Crystal record: TiZr2MoN4 (R3m)

TiZr2MoN4 was derived from TiNb2CrN4 (R3m; itself made from TiN by substitution) by replacing Nb by Zr, then replacing Cr by Mo.

How was it computed?
We optimised the atoms and lattice with plane-wave r2SCAN in our DFT code, keeping the symmetry. We then ran the hybrid HSE06 (our DFT code) on the result. For comparison we relaxed it with PBEsol (our DFT code).

Computing times, on virtual CPUs of a shared AMD EPYC server
Method | k-points | One run
r2SCAN (our DFT code) | 13×13×13 | 2.8 min on 1 CPU
r2SCAN (VASP) | 13×13×13 | not given
PBEsol (our DFT code) | 13×13×13 | 95 s on 1 CPU
OFR2 (VASP) | 13×13×13 | not given
r2SCAN+rVV10 (our DFT code) | 13×13×13 | 1.8 min on 1 CPU
HSE06 (our DFT code) | 11×11×11 | 1.7 min on 12 CPUs
RPA@PBEsol (VASP) | n/a | not given
One run is the wall time to compute the 8-atom cell from scratch, at fixed geometry with those k-points, plus any analysis of its bands, orbitals and charges, which differs between methods. The RPA's time for a cell covers about twenty starts of its program, on the primitive cell and several k-meshes, which count as one run.

A machine-learned potential finds that this structure, once disturbed, distorts and gains at least 9 meV per atom. HSE06 tends to make a metal's bands too wide and its moments too large, so a GGA is often nearer to measurement. The density of states is a broadened average over interpolated bands, and can be 20% or more from the value at the Fermi level itself.

Where are the atoms?
data_TiZr2MoN4
_symmetry_space_group_name_H-M 'R3m'
_symmetry_Int_Tables_number 160
_cell_length_a 3.143
_cell_length_b 3.143
_cell_length_c 30.554
_cell_angle_alpha 90
_cell_angle_beta 90
_cell_angle_gamma 120
loop_
_atom_site_label
_atom_site_fract_x
_atom_site_fract_y
_atom_site_fract_z
N1 0 0 0.3791
N2 0 0 0.1272
N3 0 0 0.869
N4 0 0 0.6257
Ti1 0 0 0.4965
Mo1 0 0 0.7528
Zr1 0 0 0.0024
Zr2 0 0 0.2474

What is known of its stability?
At 0 K, PBEsol finds no imaginary vibration at the zone centre, though the machine-learned potential PET-OMat-S finds it unstable, with imaginary vibration in a supercell of 32 atoms (down to 154i cm⁻¹). The RPA's numerical error is about 5 meV per atom in a crystal with a clear gap and 15 in one without (40 in a magnetic metal), or at times three times that, so it doesn't resolve smaller differences. In RPA@PBEsol (VASP), at the r2SCAN geometry and so with some strain energy, this crystal's formation energy from the elements is −1.346 eV/atom.

What does the calculation predict?
Property | Method and value
Formation energy (eV/atom) | r2SCAN gives −1.468, PBEsol gives −1.485
Volume per atom (Å³) | r2SCAN gives 10.89, PBEsol gives 10.65
Bulk modulus (GPa) | PBEsol gives 294
Density of states at E_F (states/eV per atom) | r2SCAN gives 0.46, HSE06 gives 0.39, PBEsol gives 0.46
Shear modulus (GPa) | PBEsol gives 144
Debye temperature from elasticity (K) | PBEsol gives 664

It has no band gap in r2SCAN, and the states at the Fermi level are mainly Mo d, Zr d and Ti d. It has none in HSE06 either.